Relaxed structures: InSnI3

Films of InSnI3 were cut with (001) or (110) faces. Each has the bulk's composition, and bare surfaces. Indices refer to the conventional cell of the ordered crystal (C2/m). The in-plane lattice was held at the bulk's, and all atoms relaxed.

InSnI3 (C2/m), relaxed in PBEsol:
{"group": "C2/m", "cell": {"a": 14.798, "b": 4.52, "c": 11.977, "beta": 103.44}, "sites": [["I", "4i", 0.1113, 0.5, 0.2206], ["I", "4i", 0.1262, 0, 0.8946], ["I", "4i", 0.1454, 0.5, 0.5882], ["In", "4i", 0.0161, 0, 0.3685], ["Sn", "4i", 0.2438, 0, 0.1685]]}

InSnI3 (C2/m), relaxed in r2SCAN:
{"group": "C2/m", "cell": {"a": 15.116, "b": 4.624, "c": 12.293, "beta": 102.59}, "sites": [["I", "4i", 0.1132, 0.5, 0.2232], ["I", "4i", 0.1279, 0, 0.891], ["I", "4i", 0.1501, 0.5, 0.5936], ["In", "4i", 0.0084, 0, 0.3625], ["Sn", "4i", 0.2442, 0, 0.1722]]}

The (001) surface of InSnI3 (C2/m), 11.6 Å film, relaxed in HSE06:
10
Lattice="4.6204 0 0 -2.3102 7.74 0 0 0 22.1951" pbc="T T F"
I 0 2.309 6.447
Sn 2.31 4.342 7.174
I 0 6.531 7.811
In 0 0.793 9.381
I 2.31 3.446 9.919
I 0 7.207 12.276
In 0 2.121 12.814
I 2.31 4.122 14.384
Sn 0 6.312 15.021
I 0 0.605 15.749

The (001) surface of InSnI3 (C2/m), 11.6 Å film, relaxed in PBEsol:
10
Lattice="4.5201 0 0 -2.2601 7.3974 0 0 0 22.1951" pbc="T T F"
I 0 2.163 6.609
Sn 2.26 4.207 7.277
I 0 6.364 7.93
In 0 0.808 9.564
I 2.26 3.392 10.048
I 0 6.79 12.147
In 0 1.977 12.631
I 2.26 3.818 14.265
Sn 0 5.975 14.918
I 0 0.621 15.586

The (001) surface of InSnI3 (C2/m), 11.6 Å film, relaxed in r2SCAN:
10
Lattice="4.6233 0 0 -2.3116 7.5559 0 0 0 22.1951" pbc="T T F"
I 0 2.322 6.498
Sn 2.312 4.375 7.186
I 0 6.55 7.845
In 0 0.915 9.452
I 2.312 3.53 9.948
I 0 6.87 12.247
In 0 1.929 12.743
I 2.312 3.85 14.35
Sn 0 6.025 15.009
I 0 0.522 15.697

The (110) surface of InSnI3 (C2/m), 8.6 Å film, relaxed in HSE06:
20
Lattice="12.7459 -0.2991 0 -2.0186 7.8224 0 0 0 20.6637" pbc="T T F"
I 2.267 0.877 6.631
I 6.794 1.539 6.718
Sn 9.326 2.854 7.19
I 0.114 4.48 7.419
In 5.68 6.457 8.084
I 10.614 0.438 8.173
In 2.173 6.799 8.226
Sn 1.118 2.171 8.975
I 3.702 3.523 9.671
I 8.584 4.034 9.763
I 0.225 7.124 10.901
I 5.107 7.635 10.993
Sn 9.71 1.165 11.689
In 6.636 4.359 12.438
I 0.213 2.899 12.49
In 3.129 4.702 12.58
I 8.695 6.679 13.245
Sn 1.502 0.482 13.474
I 4.033 1.797 13.945
I 8.561 2.459 14.033

The (110) surface of InSnI3 (C2/m), 8.6 Å film, relaxed in PBEsol:
20
Lattice="11.9762 0.0024 0 -1.7202 7.5413 0 0 0 20.6637" pbc="T T F"
I 2.233 0.929 6.617
I 6.366 1.576 6.885
Sn 8.883 2.912 7.315
I 0.067 4.434 7.525
In 5.557 6.188 8.208
In 2.33 6.55 8.188
I 10.165 0.53 8.403
Sn 1.13 2.109 9.05
I 3.743 3.484 9.739
I 8.131 4.143 9.879
I 0.404 6.883 10.785
I 4.792 7.542 10.924
Sn 9.126 1.375 11.614
I 0.09 2.955 12.261
In 6.205 4.476 12.475
In 2.978 4.838 12.455
I 8.467 6.592 13.139
Sn 1.372 0.573 13.349
I 3.89 1.909 13.779
I 8.022 2.556 14.047

The (110) surface of InSnI3 (C2/m), 8.6 Å film, relaxed in r2SCAN:
20
Lattice="12.2882 0.0946 0 -1.707 7.7153 0 0 0 20.6637" pbc="T T F"
I 2.215 1.044 6.647
I 6.444 1.813 6.798
Sn 8.98 3.13 7.155
I 0.141 4.624 7.43
In 5.68 6.586 8.043
I 10.323 0.716 8.068
In 2.331 6.769 8.227
Sn 1.078 2.3 9.014
I 3.702 3.585 9.756
I 8.41 4.297 9.796
I 6.847 0.065 10.908
I 0.432 7.069 10.868
Sn 9.471 1.35 11.65
In 6.511 4.597 12.437
I 0.226 2.934 12.596
In 3.163 4.779 12.621
I 8.701 6.741 13.234
Sn 1.569 0.52 13.509
I 4.105 1.837 13.866
I 8.334 2.607 14.017
